Crystal record: TiSn2C3 (P63mc)

This crystal was modelled from TiSi2C3 (P63mc; itself made from SiC by substitution) by replacing Si by Sn.

r2SCAN: meta-GGA DFT (our DFT code), gave the structure
HSE06: hybrid DFT (our DFT code), at the r2SCAN geometry
PBEsol: plane-wave DFT (VASP), relaxed for itself

Computing times, on virtual CPUs of a shared AMD EPYC server
Method | k-points | One run
r2SCAN (our DFT code) | 9×9×2 | 36 s on 1 CPU
PBEsol (VASP) | 9×9×2 | not given
GLLB-SC (GPAW) | 9×9×2 | not given
TASK (GPAW) | 9×9×2 | not given
HSE06 (our DFT code) | 5×5×1 | 56 s on 1 CPU
DD-r2SCANH (our DFT code) | 5×5×1 | 56 s on 1 CPU
One run is the wall time to compute the 12-atom cell from scratch, at fixed geometry with those k-points, plus any analysis of its bands, orbitals and charges, which differs between methods. One run of DD-r2SCANH (our DFT code) leaves out the run for its permittivity.

The formation energy's elemental references include diamond-cubic C. For the thermal conductivity, force constants were fitted to randomly displaced supercells, with k-meshes of their own, for the phonons' Boltzmann equation with three-phonon, four-phonon and isotope scattering. The crystal is perfect, ordered and at its 0 K volume, and conduction and scattering by electrons are left out. With r2SCAN or PBEsol, half of about 90 measured crystals came within a fifth and nine in ten within a factor of 2, not counting the softest and most anharmonic, for which no value is given. A learned potential lacks long-range dipole forces, and is typically 10 to 25% from DFT.

Hexagonal, P63mc (No. 186), with a = 3.507 Å, c = 16.967 Å
C 2a (0, 0, 0.3750), 2b (2/3, 1/3, 0.1998), 2b (1/3, 2/3, 0.0477)
Sn 2b (2/3, 1/3, 0.3297), 2a (0, 0, 0.0039)
Ti 2b (1/3, 2/3, 0.1670)

Property | Method and value
Band gap (eV) | r2SCAN gives 1.29, HSE06 gives 1.73, PBEsol gives 1.14
Formation energy (eV/atom) | r2SCAN gives 0.378, PBEsol gives 0.498
Volume per atom (Å³) | r2SCAN gives 15.06, PBEsol gives 14.87
Mean lattice thermal conductivity at 300 K (W/(m K)) | r2SCAN gives 78, PBEsol gives 71

In r2SCAN the gap is indirect; the valence edge is mainly C p; the conduction edge is mainly Ti d.

At 0 K, r2SCAN finds no imaginary vibration at the zone centre. In r2SCAN it is unstable against its elements.